Relaxed structures: GaAl2N3

In GaAl2N3, one Al atom in 12 (site 4 of 4) was replaced by Hg or Pb. All runs used one cell of 36 atoms, in which the atoms and the lattice relaxed.

Hg substituting for Al (site 4 of 4) in GaAl2N3 (Cm), 1 in 12, spin-polarized, relaxed in PBEsol (VASP):
36
Lattice="-1.9277 0 7.2585 -5.8054 -4.7374 0.0439 5.8054 -4.7374 -0.0439" pbc="T T T"
Al 3.093 -6.337 0.419
Al -2.682 -4.737 0.428
Al 3.093 -3.138 0.419
Ga 0.44 -7.883 0.812
Ga 0.41 -4.737 0.819
Ga 0.44 -1.592 0.812
N 0.292 -6.316 1.966
N -5.482 -4.737 1.951
N 0.292 -3.159 1.966
N -2.379 -7.904 2.334
N -2.378 -4.737 2.317
N -2.379 -1.57 2.334
Al 4.426 -4.737 2.723
Al -1.423 -6.319 2.836
Al -1.423 -3.155 2.836
Al 1.743 -6.33 3.183
Al -4.081 -4.737 3.245
Al 1.743 -3.145 3.183
N 1.436 -4.737 4.111
N -4.114 -6.33 4.305
N -4.114 -3.145 4.305
N -6.643 -4.737 4.59
N -1.132 -6.331 4.722
N -1.132 -3.144 4.722
Ga -0.035 -7.866 5.208
Ga -0.136 -4.737 5.232
Ga -0.035 -1.609 5.208
Hg 3.086 -4.737 5.602
Al -2.787 -6.295 5.651
Al -2.787 -3.18 5.651
N -2.941 -4.737 6.728
N -2.978 -7.673 6.891
N -2.978 -1.802 6.891
N -5.573 -6.309 7.191
N 0.245 -4.737 7.161
N -5.573 -3.166 7.191

Pb substituting for Al (site 4 of 4) in GaAl2N3 (Cm), 1 in 12, spin-polarized, relaxed in PBEsol (VASP):
36
Lattice="-1.9203 0 7.2758 -5.814 -4.759 0.0358 5.814 -4.759 -0.0358" pbc="T T T"
Al 3.082 -6.379 0.439
Al -2.689 -4.759 0.426
Al 3.082 -3.139 0.439
Ga 0.438 -7.899 0.825
Ga 0.408 -4.759 0.825
Ga 0.438 -1.619 0.825
N -5.481 -4.759 1.927
N 0.294 -6.345 1.97
N 0.294 -3.173 1.97
N -2.382 -7.945 2.344
N -2.38 -4.759 2.321
N -2.382 -1.573 2.344
Al 4.451 -4.759 2.712
Al -1.425 -6.348 2.842
Al -1.425 -3.17 2.842
Al 1.731 -6.349 3.185
Al 1.731 -3.169 3.185
Al -4.094 -4.759 3.251
N 1.449 -4.759 4.137
N -4.099 -6.37 4.306
N -4.099 -3.147 4.306
N -6.577 -4.759 4.557
N -1.129 -6.366 4.735
N -1.129 -3.152 4.735
Ga -0.002 -7.889 5.216
Ga -0.145 -4.759 5.24
Ga -0.002 -1.628 5.216
Pb 3.091 -4.759 5.633
Al -2.785 -6.304 5.673
Al -2.785 -3.214 5.673
N -2.937 -4.759 6.741
N -2.986 -7.681 6.921
N -2.986 -1.837 6.921
N -5.579 -6.335 7.199
N 0.269 -4.759 7.177
N -5.579 -3.183 7.199
